Relaxed structures: Ba4PI5

In Ba4PI5, one I atom in 15 (site 3 of 3) was replaced by Cl, Se or Te. All runs used one cell of 30 atoms, in which the atoms and the lattice relaxed.

Ba4PI5 (P-1), relaxed in r2SCAN:
{"group": "P-1", "cell": {"a": 4.926, "b": 9.597, "c": 11.007, "alpha": 73.99, "beta": 77.08, "gamma": 90.0}, "sites": [["Ba", "2i", 0.157, 0.1032, 0.686], ["Ba", "2i", 0.4989, 0.771, 0.0022], ["I", "1c", 0, 0.5, 0], ["I", "2i", 0.3305, 0.1491, 0.3387], ["I", "2i", 0.3312, 0.6437, 0.3376], ["P", "1a", 0, 0, 0]]}

Ba4PI5 (P-1), relaxed in PBEsol:
{"group": "P-1", "cell": {"a": 4.843, "b": 9.418, "c": 10.831, "alpha": 73.32, "beta": 77.09, "gamma": 90.0}, "sites": [["Ba", "2i", 0.1581, 0.1063, 0.684], ["Ba", "2i", 0.4983, 0.7698, 0.0032], ["I", "1c", 0, 0.5, 0], ["I", "2i", 0.33, 0.6384, 0.3399], ["I", "2i", 0.3306, 0.1474, 0.3383], ["P", "1a", 0, 0, 0]]}

Ba4PI5 (P-1), relaxed in HSE06:
{"group": "P-1", "cell": {"a": 4.926, "b": 9.642, "c": 11.013, "alpha": 74.51, "beta": 77.09, "gamma": 90.0}, "sites": [["Ba", "2i", 0.1558, 0.1015, 0.6884], ["Ba", "2i", 0.4998, 0.7726, 0.0003], ["I", "1c", 0, 0.5, 0], ["I", "2i", 0.33, 0.146, 0.3397], ["I", "2i", 0.3332, 0.6493, 0.3336], ["P", "1a", 0, 0, 0]]}

Cl substituting for I (site 3 of 3) in Ba4PI5 (P-1), 1 in 15, relaxed in r2SCAN:
30
Lattice="2.7065 4.9162 -9.2024 -10.7152 -2.4592 0.0923 -2.7054 9.8336 9.2033" pbc="T T T"
I -5.33 4.88 -5.852
I 1.301 4.914 -4.622
I -2.664 7.37 -3.275
Cl -2.481 2.462 -2.705
Ba 0.527 2.462 -2.131
Ba 0.588 7.375 -2.112
Ba 0.584 12.286 -2.125
I -6.713 0.025 -1.35
I -6.691 4.908 -1.311
I -6.688 9.818 -1.335
Ba -3.094 0.046 -0.993
Ba -3.086 4.871 -0.978
Ba -3.092 9.833 -0.939
P 0.002 4.92 -0.003
P 0.001 9.836 -0.008
Ba -7.629 2.449 1.024
Ba -7.622 7.377 1.021
Ba -7.623 12.298 0.967
I -4.033 2.452 1.402
I -4.025 7.347 1.364
I -4.023 12.324 1.36
Ba -11.303 -0.007 2.19
Ba -11.312 4.911 2.19
Ba -11.3 9.843 2.185
I -8.029 9.867 3.34
I -8.059 4.918 3.35
I -1.407 9.842 4.576
I -12.058 2.451 4.686
I -5.376 7.375 5.919
P -2.706 9.827 9.184

Cl substituting for I (site 3 of 3) in Ba4PI5 (P-1), 1 in 15, relaxed in PBEsol:
30
Lattice="2.6758 4.833 -9.0336 -10.5423 -2.4184 0.1052 -2.6734 9.6667 9.0347" pbc="T T T"
I -5.246 4.801 -5.707
I 1.282 4.832 -4.542
I -2.611 7.247 -3.244
Cl -2.426 2.42 -2.664
Ba 0.533 2.42 -2.097
Ba 0.588 7.25 -2.083
Ba 0.583 12.078 -2.093
I -6.6 0.022 -1.301
I -6.579 4.826 -1.27
I -6.576 9.652 -1.292
Ba -3.047 0.041 -0.982
Ba -3.039 4.792 -0.97
Ba -3.046 9.664 -0.934
P 0.001 9.668 -0.01
P -10.538 2.42 0.101
Ba -7.5 2.409 1.031
Ba -7.494 7.251 1.024
Ba -7.496 12.088 0.979
I -3.964 7.222 1.337
I -3.961 12.112 1.331
I -3.972 2.411 1.373
Ba -11.13 -0.006 2.168
Ba -11.136 4.828 2.169
Ba -11.126 9.673 2.164
I -7.935 4.836 3.329
I -7.913 9.692 3.317
I -1.391 9.673 4.49
I -11.866 2.409 4.613
I -5.293 7.247 5.785
P -2.673 9.659 9.016

Cl substituting for I (site 3 of 3) in Ba4PI5 (P-1), 1 in 15, relaxed in HSE06:
30
Lattice="2.6478 4.9159 -9.2677 -10.7227 -2.4587 0.0226 -2.647 9.8327 9.2685" pbc="T T T"
I -5.415 4.887 -5.999
I 1.267 4.911 -4.655
I -2.652 7.362 -3.267
Cl -2.456 2.461 -2.69
Ba 0.544 2.462 -2.124
Ba 0.597 7.373 -2.113
Ba 0.592 12.287 -2.123
I -6.714 0.024 -1.375
I -6.696 9.821 -1.364
I -6.695 4.905 -1.346
Ba -3.073 0.047 -0.994
Ba -3.068 4.869 -0.982
Ba -3.078 9.832 -0.956
P -10.72 2.463 0.021
P -0.001 9.834 -0.013
Ba -7.645 12.297 0.913
Ba -7.651 2.452 0.962
Ba -7.646 7.374 0.953
I -4.027 7.35 1.32
I -4.025 12.318 1.319
I -4.035 2.452 1.367
Ba -0.598 2.453 2.098
Ba -0.608 7.371 2.094
Ba -0.596 12.299 2.088
I -8.081 4.92 3.269
I -8.057 9.856 3.256
I -12.039 2.452 4.648
I -1.384 9.843 4.608
I -5.305 7.382 5.994
P -2.645 9.826 9.252

Se substituting for I (site 3 of 3) in Ba4PI5 (P-1), 1 in 15, spin-polarized, relaxed in r2SCAN (doubtful: the cells may differ in a second way, such as a distortion that only some of them made, so their differences needn't come from the stated change):
30
Lattice="4.0254 4.9143 -8.5967 -11.95 -2.5075 1.2462 -3.963 9.852 8.6377" pbc="T T T"
Ba -3.465 2.393 -5.771
I -5.577 4.632 -3.958
I -2.126 7.367 -3.673
I -9.898 2.412 -3.063
Se -2.051 2.268 -3.038
I -9.9 7.341 -3.019
Ba 0.882 2.464 -1.979
Ba 0.919 7.372 -1.959
Ba 0.854 12.307 -1.987
Ba -2.939 4.795 -1.38
Ba -3.462 0.107 -1.272
Ba -3.012 9.811 -1.333
P -0.043 9.872 -0.006
I -7.713 -0.027 0.421
I -7.806 4.945 0.502
I -7.855 9.798 0.473
I -4.145 7.338 0.709
I -4.269 12.165 0.927
I -4.177 2.591 0.977
P -11.878 2.434 1.286
Ba -0.931 7.36 1.949
Ba -0.961 12.28 1.964
Ba -8.918 2.417 2.535
Ba -9.024 7.371 2.58
Ba -12.82 -0.003 3.215
I -9.745 10.129 4.613
I -9.824 4.869 4.923
I -6.301 7.486 5.02
I -13.845 7.337 5.589
P -4.352 9.834 8.498

Se substituting for I (site 3 of 3) in Ba4PI5 (P-1), 1 in 15, spin-polarized, relaxed in PBEsol (doubtful: the cells may differ in a second way, such as a distortion that only some of them made, so their differences needn't come from the stated change):
30
Lattice="3.3326 4.9101 -8.397 -10.9262 -2.4399 0.7711 -3.3562 9.8274 8.3925" pbc="T T T"
Ba -3.704 2.486 -5.862
I -5.4 4.946 -4.209
I -2.309 7.377 -3.455
I -9.128 2.46 -3.448
Se -2.324 2.472 -3.086
Ba 0.581 2.453 -2.012
Ba 0.724 7.355 -1.992
Ba -3.328 0.119 -1.331
Ba -3.238 4.812 -1.314
Ba -3.181 9.841 -1.241
Ba -10.179 9.866 -1.156
I -6.943 4.915 -0.321
I -7.024 -0.165 -0.13
P -0.001 9.82 -0.054
I -6.946 9.991 -0.099
P -10.889 2.494 0.757
I -4.052 7.372 0.966
I -3.934 12.307 1.026
I -4.1 2.469 1.1
Ba -0.785 2.463 1.813
Ba -7.799 2.444 1.904
Ba -7.757 7.361 1.917
Ba -0.79 7.368 1.87
Ba -11.639 9.84 2.615
I -8.7 4.922 4.18
I -8.685 9.792 4.165
I -12.577 2.485 4.943
I -5.601 7.375 4.921
I -12.54 7.393 4.952
P -3.652 9.805 8.279

Se substituting for I (site 3 of 3) in Ba4PI5 (P-1), 1 in 15, spin-polarized, relaxed in HSE06 (doubtful: the cells may differ in a second way, such as a distortion that only some of them made, so their differences needn't come from the stated change):
30
Lattice="4.0914 4.914 -8.6326 -12.0391 -2.5044 1.3032 -4.0311 9.8412 8.6665" pbc="T T T"
Ba -3.461 2.401 -5.772
I -5.589 4.614 -3.958
I -2.137 7.374 -3.663
Se -2.041 2.294 -3.058
I -9.96 2.415 -3.028
I -9.959 7.329 -2.98
Ba 0.882 2.462 -1.988
Ba 0.917 7.363 -1.957
Ba 0.864 12.286 -1.99
Ba -2.915 4.795 -1.383
Ba -3.405 0.121 -1.3
Ba -3.005 9.808 -1.331
P -0.051 9.864 -0.002
I -7.826 -0.016 0.509
I -7.951 9.78 0.546
I -7.919 4.938 0.599
I -4.133 7.331 0.685
I -4.16 2.578 0.939
I -4.284 12.187 0.878
P -11.977 2.431 1.345
Ba -0.942 7.347 1.952
Ba -0.987 12.262 1.974
Ba -9.044 2.412 2.603
Ba -9.141 7.367 2.646
Ba -12.918 -0.005 3.277
I -9.822 10.13 4.652
I -9.913 4.873 4.972
I -6.368 7.468 5.069
I -13.983 7.32 5.658
P -4.4 9.816 8.525

Te substituting for I (site 3 of 3) in Ba4PI5 (P-1), 1 in 15, spin-polarized, relaxed in r2SCAN (doubtful: the cells may differ in a second way, such as a distortion that only some of them made, so their differences needn't come from the stated change):
30
Lattice="3.4491 5.032 -8.5636 -11.2289 -2.5165 0.8003 -3.447 10.0575 8.5613" pbc="T T T"
Ba -4.027 2.519 -6.202
I -5.535 5.039 -4.3
I -9.387 2.53 -3.57
I -2.302 7.54 -3.541
I -9.486 7.556 -3.475
Te -2.251 2.481 -3.361
Ba 0.759 2.618 -1.989
Ba 0.777 7.515 -1.998
Ba 0.761 12.516 -1.938
Ba -3.418 0.091 -1.33
Ba -3.223 4.964 -1.329
Ba -3.145 10.037 -1.276
I -7.154 5.034 -0.221
I -7.144 -0.05 -0.125
I -7.194 10.104 -0.11
P -0.013 10.039 -0.023
P -11.155 2.558 0.816
I -4.095 7.549 0.941
I -4.073 12.539 0.952
I -4.121 2.553 1.059
Ba -0.797 2.624 1.882
Ba -0.806 7.538 1.939
Ba -0.815 12.462 1.935
Ba -8.089 2.531 2.012
Ba -8.084 7.519 2.008
I -8.996 10.039 4.248
I -8.96 5.039 4.321
I -5.754 7.566 5.055
I -12.865 7.519 5.176
P -3.629 10.032 8.533

Te substituting for I (site 3 of 3) in Ba4PI5 (P-1), 1 in 15, spin-polarized, relaxed in PBEsol (doubtful: the cells may differ in a second way, such as a distortion that only some of them made, so their differences needn't come from the stated change):
30
Lattice="3.2904 4.9475 -8.3884 -10.8633 -2.4731 0.7238 -3.2913 9.8961 8.3894" pbc="T T T"
Ba -4.109 2.477 -6.171
I -5.379 5.035 -4.243
I -9.064 2.491 -3.474
Te -2.269 2.468 -3.359
I -2.281 7.444 -3.447
Ba 0.695 2.491 -1.956
Ba 0.734 7.418 -1.957
Ba -3.276 0.071 -1.307
Ba -3.228 4.881 -1.323
Ba -10.118 9.889 -1.173
Ba -3.172 9.895 -1.214
I -6.875 4.962 -0.336
I -6.889 -0.07 -0.234
I -6.872 9.948 -0.222
P -0.003 9.885 -0.017
P -10.801 2.508 0.733
I -4.015 7.404 0.992
I -3.978 12.374 0.998
I -4.049 2.494 1.059
Ba -0.77 2.509 1.847
Ba -7.698 2.48 1.896
Ba -7.706 7.406 1.916
Ba -0.766 7.425 1.9
Ba -0.762 12.334 1.903
I -8.614 4.943 4.151
I -1.656 4.96 4.179
I -8.652 9.806 4.155
I -5.55 7.403 4.947
I -12.387 7.399 4.98
P -3.37 9.876 8.394
